Relaxed structures: CaY2Ru

The outermost plane of Ca on both faces of a (110) film of CaY2Ru was replaced by Mg, Sr or Ba. The film has 16 atoms in its cell. They relaxed, at the in-plane lattice that an earlier step gave it.

A (110) film of CaY2Ru, about 10 Å thick (on the ordered crystal's own axes), relaxed in PBEsol:
16
Lattice="9.4414 0 0 0 4.8106 0 0 0 20.2054" pbc="T T F"
Ca 0 2.405 6.064
Y 3.151 0 6.49
Y 6.291 0 6.49
Ru 4.721 2.405 6.784
Ca 0 0 8.726
Ru 4.721 0 8.882
Y 3.068 2.405 8.9
Y 6.373 2.405 8.9
Y 3.068 0 11.305
Y 6.373 0 11.305
Ru 4.721 2.405 11.324
Ca 0 2.405 11.479
Ru 4.721 0 13.422
Y 3.151 2.405 13.715
Y 6.291 2.405 13.715
Ca 0 0 14.141

A (110) film of CaY2Ru, about 10 Å thick (on the ordered crystal's own axes), relaxed in r2SCAN:
16
Lattice="9.4414 0 0 0 4.8106 0 0 0 20.2054" pbc="T T F"
Ca 0 2.405 5.915
Y 3.142 0 6.387
Y 6.3 0 6.387
Ru 4.721 2.405 6.688
Ca 0 0 8.67
Ru 4.721 0 8.856
Y 3.068 2.405 8.866
Y 6.373 2.405 8.866
Y 3.068 0 11.34
Y 6.373 0 11.34
Ru 4.721 2.405 11.349
Ca 0 2.405 11.536
Ru 4.721 0 13.518
Y 3.142 2.405 13.818
Y 6.3 2.405 13.818
Ca 0 0 14.29

A (110) film of CaY2Ru, about 10 Å thick (on the ordered crystal's own axes), with Mg for the outermost Ca, relaxed in PBEsol:
16
Lattice="9.4414 0 0 0 4.8106 0 0 0 21.0779" pbc="T T F"
Y 3.124 0 6.914
Y 6.317 0 6.914
Mg 0 2.405 7.048
Ru 4.721 2.405 7.226
Ca 0 0 9.199
Ru 4.721 0 9.3
Y 3.072 2.405 9.332
Y 6.369 2.405 9.332
Y 3.072 0 11.746
Y 6.369 0 11.746
Ru 4.721 2.405 11.778
Ca 0 2.405 11.879
Ru 4.721 0 13.852
Mg 0 0 14.03
Y 3.124 2.405 14.164
Y 6.317 2.405 14.164

A (110) film of CaY2Ru, about 10 Å thick (on the ordered crystal's own axes), with Mg for the outermost Ca, relaxed in r2SCAN:
16
Lattice="9.4414 0 0 0 4.8106 0 0 0 21.0779" pbc="T T F"
Y 3.107 0 6.809
Y 6.335 0 6.809
Mg 0 2.405 6.958
Ru 4.721 2.405 7.134
Ca 0 0 9.157
Ru 4.721 0 9.272
Y 3.072 2.405 9.294
Y 6.37 2.405 9.294
Y 3.072 0 11.783
Y 6.37 0 11.783
Ru 4.721 2.405 11.806
Ca 0 2.405 11.921
Ru 4.721 0 13.944
Mg 0 0 14.12
Y 3.107 2.405 14.269
Y 6.335 2.405 14.269

A (110) film of CaY2Ru, about 10 Å thick (on the ordered crystal's own axes), with Sr for the outermost Ca, relaxed in PBEsol:
16
Lattice="9.4414 0 0 0 4.8106 0 0 0 21.0779" pbc="T T F"
Sr 0 2.405 6.206
Y 3.166 0 6.935
Y 6.276 0 6.935
Ru 4.721 2.405 7.217
Ca 0 0 9.128
Ru 4.721 0 9.324
Y 3.068 2.405 9.339
Y 6.374 2.405 9.339
Y 3.068 0 11.739
Y 6.374 0 11.739
Ru 4.721 2.405 11.754
Ca 0 2.405 11.95
Ru 4.721 0 13.861
Y 3.166 2.405 14.143
Y 6.276 2.405 14.143
Sr 0 0 14.872

A (110) film of CaY2Ru, about 10 Å thick (on the ordered crystal's own axes), with Sr for the outermost Ca, relaxed in r2SCAN:
16
Lattice="9.4414 0 0 0 4.8106 0 0 0 21.0779" pbc="T T F"
Sr 0 2.405 6.026
Y 3.158 0 6.836
Y 6.283 0 6.836
Ru 4.721 2.405 7.121
Ca 0 0 9.066
Ru 4.721 0 9.299
Y 3.067 2.405 9.307
Y 6.375 2.405 9.307
Y 3.067 0 11.771
Y 6.375 0 11.771
Ru 4.721 2.405 11.779
Ca 0 2.405 12.012
Ru 4.721 0 13.957
Y 3.158 2.405 14.242
Y 6.283 2.405 14.242
Sr 0 0 15.052

A (110) film of CaY2Ru, about 10 Å thick (on the ordered crystal's own axes), with Ba for the outermost Ca, relaxed in PBEsol:
16
Lattice="9.4414 0 0 0 4.8106 0 0 0 21.0779" pbc="T T F"
Ba 0 2.405 6.007
Y 3.172 0 6.942
Y 6.269 0 6.942
Ru 4.721 2.405 7.207
Ca 0 0 9.108
Ru 4.721 0 9.325
Y 3.071 2.405 9.339
Y 6.37 2.405 9.339
Y 3.071 0 11.739
Y 6.37 0 11.739
Ru 4.721 2.405 11.753
Ca 0 2.405 11.97
Ru 4.721 0 13.871
Y 3.172 2.405 14.136
Y 6.269 2.405 14.136
Ba 0 0 15.071

A (110) film of CaY2Ru, about 10 Å thick (on the ordered crystal's own axes), with Ba for the outermost Ca, relaxed in r2SCAN:
16
Lattice="9.4414 0 0 0 4.8106 0 0 0 21.0779" pbc="T T F"
Ba 0 2.405 5.798
Y 3.168 0 6.849
Y 6.274 0 6.849
Ru 4.721 2.405 7.109
Ca 0 0 9.043
Ru 4.721 0 9.299
Y 3.07 2.405 9.309
Y 6.372 2.405 9.309
Y 3.07 0 11.769
Y 6.372 0 11.769
Ru 4.721 2.405 11.779
Ca 0 2.405 12.035
Ru 4.721 0 13.969
Y 3.168 2.405 14.229
Y 6.274 2.405 14.229
Ba 0 0 15.28
